Relaxed structures: CuS

Films of CuS with (0001) faces were cut to different thicknesses. Each has the bulk's composition, and bare surfaces. The in-plane lattice was held at the bulk's, and all atoms relaxed.

CuS (P63/mmc), relaxed in PBE (GPAW):
{"group": "P6_3/mmc", "cell": {"a": 3.82, "c": 16.542}, "sites": [["Cu", "2d", "1/3", "2/3", 0.75], ["Cu", "4f", "1/3", "2/3", 0.1069], ["S", "2c", "1/3", "2/3", 0.25], ["S", "4e", 0, 0, 0.0641]]}

CuS (P63/mmc), relaxed in BLYP (SIESTA):
{"group": "P6_3/mmc", "cell": {"a": 3.912, "c": 16.966}, "sites": [["Cu", "2d", "1/3", "2/3", 0.75], ["Cu", "4f", "1/3", "2/3", 0.1063], ["S", "2c", "1/3", "2/3", 0.25], ["S", "4e", 0, 0, 0.0641]]}

The (0001) surface of CuS (P63/mmc), 13.7 Å film, relaxed in PBE (GPAW):
10
Lattice="3.8202 0 0 -1.9101 3.3084 0 0 0 24.776" pbc="T T F"
Cu 1.91 1.103 6.897
S 0 0 7.125
S 0 0 9.318
Cu 0 2.206 10.048
Cu 1.91 1.103 12.388
S 0 2.206 12.388
Cu 0 2.206 14.728
S 0 0 15.458
S 0 0 17.651
Cu 1.91 1.103 17.879

The (0001) surface of CuS (P63/mmc), 13.7 Å film, relaxed in BLYP (SIESTA):
10
Lattice="3.9125 0 0 -1.9562 3.3883 0 0 0 24.776" pbc="T T F"
Cu 1.956 1.129 6.753
S 0 0 6.989
S 0 0 9.246
Cu 0 2.259 9.983
Cu 1.956 1.129 12.388
S 0 2.259 12.388
Cu 0 2.259 14.793
S 0 0 15.53
S 0 0 17.787
Cu 1.956 1.129 18.023

The (0001) surface of CuS (P63/mmc), 22.0 Å film, relaxed in PBE (GPAW):
16
Lattice="3.8202 0 0 -1.9101 3.3084 0 0 0 33.0242" pbc="T T F"
Cu 1.91 1.103 6.886
S 0 0 7.11
S 0 0 9.304
Cu 0 2.206 10.06
Cu 1.91 1.103 12.234
S 0 2.206 12.399
Cu 0 2.206 14.768
S 0 0 15.45
S 0 0 17.574
Cu 1.91 1.103 18.256
S 1.91 1.103 20.625
Cu 0 2.206 20.79
Cu 1.91 1.103 22.964
S 0 0 23.72
S 0 0 25.914
Cu 0 2.206 26.139

The (0001) surface of CuS (P63/mmc), 22.0 Å film, relaxed in BLYP (SIESTA):
16
Lattice="3.9125 0 0 -1.9562 3.3883 0 0 0 33.0242" pbc="T T F"
Cu 1.956 1.129 6.636
S 0 0 6.87
S 0 0 9.128
Cu 0 2.259 9.888
Cu 1.956 1.129 12.177
S 0 2.259 12.286
Cu 0 2.259 14.733
S 0 0 15.423
S 0 0 17.602
Cu 1.956 1.129 18.291
S 1.956 1.129 20.738
Cu 0 2.259 20.847
Cu 1.956 1.129 23.136
S 0 0 23.896
S 0 0 26.155
Cu 0 2.259 26.388
